Relaxed structures: Ga4PSb3

In Ga4PSb3, one Ga atom in 16 (site 1 of 4) was replaced by Mg, In or Sn. All runs used one cell of 32 atoms, in which the atoms and the lattice relaxed.

Ga4PSb3 (R3m), relaxed in r2SCAN+D3(BJ)-ATM:
{"group": "R3m", "cell": {"a": 4.205, "c": 41.221}, "sites": [["Ga", "3a", 0, 0, 0.0051], ["Ga", "3a", 0, 0, 0.2518], ["Ga", "3a", 0, 0, 0.4986], ["Ga", "3a", 0, 0, 0.745], ["P", "3a", 0, 0, 0.0622], ["Sb", "3a", 0, 0, 0.3156], ["Sb", "3a", 0, 0, 0.5624], ["Sb", "3a", 0, 0, 0.8093]]}

Mg substituting for Ga (site 1 of 4) in Ga4PSb3 (R3m), 1 in 16, relaxed in r2SCAN:
{"group": "R3m", "cell": {"a": 8.436, "c": 41.777}, "sites": [["Ga", "3a", 0, 0, 0.2448], ["Ga", "3a", 0, 0, 0.752], ["Ga", "3a", 0, 0, 0.9991], ["Ga", "9b", 0.0002, 0.5001, 0.2459], ["Ga", "9b", 0.0022, 0.5011, 0.7515], ["Ga", "9b", 0.1668, 0.3336, 0.3317], ["Ga", "9b", 0.1686, 0.3372, 0.838], ["Mg", "3a", 0, 0, 0.5087], ["P", "3a", 0, 0, 0.5672], ["P", "9b", 0.1669, 0.3338, 0.895], ["Sb", "3a", 0, 0, 0.0615], ["Sb", "3a", 0, 0, 0.3089], ["Sb", "3a", 0, 0, 0.8155], ["Sb", "9b", 0.0024, 0.5012, 0.8139], ["Sb", "9b", 0.1668, 0.3335, 0.3953], ["Sb", "9b", 0.168, 0.336, 0.6429]]}

Mg substituting for Ga (site 1 of 4) in Ga4PSb3 (R3m), 1 in 16, relaxed in PBEsol:
{"group": "R3m", "cell": {"a": 8.402, "c": 41.662}, "sites": [["Ga", "3a", 0, 0, 0.2446], ["Ga", "3a", 0, 0, 0.7521], ["Ga", "3a", 0, 0, 0.9994], ["Ga", "9b", 0.0013, 0.5007, 0.7515], ["Ga", "9b", 0.1669, 0.3338, 0.3316], ["Ga", "9b", 0.1673, 0.3347, 0.579], ["Ga", "9b", 0.1689, 0.3378, 0.8379], ["Mg", "3a", 0, 0, 0.5098], ["P", "3a", 0, 0, 0.5683], ["P", "9b", 0.1669, 0.3338, 0.8949], ["Sb", "3a", 0, 0, 0.0618], ["Sb", "3a", 0, 0, 0.3087], ["Sb", "3a", 0, 0, 0.8155], ["Sb", "9b", 0.0004, 0.5002, 0.8139], ["Sb", "9b", 0.1669, 0.3338, 0.3951], ["Sb", "9b", 0.1684, 0.3368, 0.6427]]}

Mg substituting for Ga (site 1 of 4) in Ga4PSb3 (R3m), 1 in 16, relaxed in r2SCAN+D3(BJ)-ATM:
{"group": "R3m", "cell": {"a": 8.398, "c": 41.619}, "sites": [["Ga", "3a", 0, 0, 0.0008], ["Ga", "3a", 0, 0, 0.2479], ["Ga", "3a", 0, 0, 0.7553], ["Ga", "9b", 0.0002, 0.5001, 0.7542], ["Ga", "9b", 0.0003, 0.5002, 0.0016], ["Ga", "9b", 0.0039, 0.502, 0.4954], ["Ga", "9b", 0.1676, 0.3352, 0.5819], ["Mg", "3a", 0, 0, 0.491], ["P", "3a", 0, 0, 0.4325], ["P", "9b", 0.0004, 0.5002, 0.4383], ["Sb", "3a", 0, 0, 0.1845], ["Sb", "3a", 0, 0, 0.6912], ["Sb", "3a", 0, 0, 0.9384], ["Sb", "9b", 0.0002, 0.5001, 0.9381], ["Sb", "9b", 0.0029, 0.5014, 0.6905], ["Sb", "9b", 0.1675, 0.335, 0.5194]]}

In substituting for Ga (site 1 of 4) in Ga4PSb3 (R3m), 1 in 16, relaxed in r2SCAN:
{"group": "R3m", "cell": {"a": 8.488, "c": 41.583}, "sites": [["Ga", "3a", 0, 0, 0.0016], ["Ga", "3a", 0, 0, 0.2482], ["Ga", "3a", 0, 0, 0.7549], ["Ga", "9b", 0.0011, 0.5006, 0.7542], ["Ga", "9b", 0.1667, 0.3334, 0.3348], ["Ga", "9b", 0.1668, 0.3337, 0.8282], ["Ga", "9b", 0.1677, 0.3355, 0.5824], ["In", "3a", 0, 0, 0.495], ["P", "3a", 0, 0, 0.4343], ["P", "9b", 0.0002, 0.5001, 0.4378], ["Sb", "3a", 0, 0, 0.1844], ["Sb", "3a", 0, 0, 0.6906], ["Sb", "3a", 0, 0, 0.9386], ["Sb", "9b", 0.0003, 0.5001, 0.9376], ["Sb", "9b", 0.0009, 0.5004, 0.6902], ["Sb", "9b", 0.1732, 0.3464, 0.5191]]}

In substituting for Ga (site 1 of 4) in Ga4PSb3 (R3m), 1 in 16, relaxed in PBEsol:
{"group": "R3m", "cell": {"a": 8.456, "c": 41.443}, "sites": [["Ga", "3a", 0, 0, 0.2518], ["Ga", "3a", 0, 0, 0.4983], ["Ga", "3a", 0, 0, 0.745], ["Ga", "9b", 0.0001, 0.5, 0.4985], ["Ga", "9b", 0.0006, 0.5003, 0.0053], ["Ga", "9b", 0.0021, 0.501, 0.251], ["Ga", "9b", 0.1673, 0.3346, 0.079], ["In", "3a", 0, 0, 0.0051], ["P", "3a", 0, 0, 0.0658], ["P", "9b", 0.1667, 0.3335, 0.3957], ["Sb", "3a", 0, 0, 0.3156], ["Sb", "3a", 0, 0, 0.5614], ["Sb", "3a", 0, 0, 0.8093], ["Sb", "9b", 0.0132, 0.5066, 0.3143], ["Sb", "9b", 0.1668, 0.3337, 0.8957], ["Sb", "9b", 0.1671, 0.3341, 0.143]]}

In substituting for Ga (site 1 of 4) in Ga4PSb3 (R3m), 1 in 16, relaxed in r2SCAN+D3(BJ)-ATM:
{"group": "R3m", "cell": {"a": 8.451, "c": 41.417}, "sites": [["Ga", "3a", 0, 0, 0.2451], ["Ga", "3a", 0, 0, 0.7518], ["Ga", "3a", 0, 0, 0.9984], ["Ga", "9b", 0.0001, 0.5, 0.9986], ["Ga", "9b", 0.0004, 0.5002, 0.5052], ["Ga", "9b", 0.0021, 0.5011, 0.7509], ["Ga", "9b", 0.1673, 0.3346, 0.5791], ["In", "3a", 0, 0, 0.505], ["P", "3a", 0, 0, 0.5658], ["P", "9b", 0.1668, 0.3335, 0.8956], ["Sb", "3a", 0, 0, 0.0614], ["Sb", "3a", 0, 0, 0.3094], ["Sb", "3a", 0, 0, 0.8156], ["Sb", "9b", 0.0131, 0.5066, 0.8143], ["Sb", "9b", 0.1668, 0.3336, 0.3957], ["Sb", "9b", 0.1671, 0.3342, 0.643]]}

Sn substituting for Ga (site 1 of 4) in Ga4PSb3 (R3m), 1 in 16, relaxed in r2SCAN:
{"group": "R3m", "cell": {"a": 8.524, "c": 41.525}, "sites": [["Ga", "3a", 0, 0, 0.2446], ["Ga", "3a", 0, 0, 0.7516], ["Ga", "3a", 0, 0, 0.9977], ["Ga", "9b", 0.0004, 0.5002, 0.9981], ["Ga", "9b", 0.0007, 0.5004, 0.7504], ["Ga", "9b", 0.0053, 0.5027, 0.5067], ["Ga", "9b", 0.1687, 0.3374, 0.5784], ["P", "3a", 0, 0, 0.5656], ["P", "9b", 0.0004, 0.5002, 0.5632], ["Sb", "3a", 0, 0, 0.0616], ["Sb", "3a", 0, 0, 0.3092], ["Sb", "3a", 0, 0, 0.8156], ["Sb", "9b", 0.0002, 0.5001, 0.3094], ["Sb", "9b", 0.0195, 0.5098, 0.8145], ["Sb", "9b", 0.1672, 0.3343, 0.3956], ["Sn", "3a", 0, 0, 0.5048]]}

Sn substituting for Ga (site 1 of 4) in Ga4PSb3 (R3m), 1 in 16, relaxed in PBEsol:
{"group": "R3m", "cell": {"a": 8.49, "c": 41.382}, "sites": [["Ga", "3a", 0, 0, 0.2516], ["Ga", "3a", 0, 0, 0.4976], ["Ga", "3a", 0, 0, 0.7445], ["Ga", "9b", 0.0004, 0.5002, 0.4981], ["Ga", "9b", 0.0008, 0.5004, 0.2505], ["Ga", "9b", 0.0058, 0.5029, 0.0069], ["Ga", "9b", 0.1684, 0.3369, 0.0782], ["P", "3a", 0, 0, 0.0656], ["P", "9b", 0.0002, 0.5001, 0.0635], ["Sb", "3a", 0, 0, 0.3155], ["Sb", "3a", 0, 0, 0.5614], ["Sb", "3a", 0, 0, 0.8091], ["Sb", "9b", 0.0005, 0.5002, 0.8093], ["Sb", "9b", 0.0208, 0.5104, 0.3145], ["Sb", "9b", 0.1672, 0.3343, 0.8956], ["Sn", "3a", 0, 0, 0.0046]]}

Sn substituting for Ga (site 1 of 4) in Ga4PSb3 (R3m), 1 in 16, relaxed in r2SCAN+D3(BJ)-ATM:
{"group": "R3m", "cell": {"a": 8.487, "c": 41.327}, "sites": [["Ga", "3a", 0, 0, 0.2445], ["Ga", "3a", 0, 0, 0.7516], ["Ga", "3a", 0, 0, 0.9977], ["Ga", "9b", 0.0004, 0.5002, 0.9981], ["Ga", "9b", 0.0007, 0.5004, 0.7505], ["Ga", "9b", 0.0054, 0.5027, 0.5068], ["Ga", "9b", 0.1687, 0.3373, 0.5783], ["P", "3a", 0, 0, 0.5657], ["P", "9b", 0.0004, 0.5002, 0.5634], ["Sb", "3a", 0, 0, 0.0615], ["Sb", "3a", 0, 0, 0.3091], ["Sb", "3a", 0, 0, 0.8156], ["Sb", "9b", 0.0002, 0.5001, 0.3093], ["Sb", "9b", 0.0198, 0.5099, 0.8145], ["Sb", "9b", 0.1671, 0.3343, 0.3956], ["Sn", "3a", 0, 0, 0.5048]]}
